Relaxed structures: TaVO5

In TaVO5, every O atom was replaced by S or Se. Each began in the structure of TaVO5, and the atoms and the lattice relaxed within its symmetry.

TaVSe5 (Pm), unstable to distortion according to a learned potential, relaxed in PBE (GPAW):
{"group": "Pm", "cell": {"a": 7.187, "b": 4.031, "c": 7.989, "beta": 94.15}, "sites": [["Se", "1a", 0.2712, 0, 0.092], ["Se", "1a", 0.5005, 0, 0.4953], ["Se", "1a", 0.6984, 0, 0.8949], ["Se", "1b", 0.2377, 0.5, 0.7382], ["Se", "1b", 0.8039, 0.5, 0.2391], ["Ta", "1a", 0.5965, 0, 0.2193], ["V", "1a", 0.3918, 0, 0.8211]]}
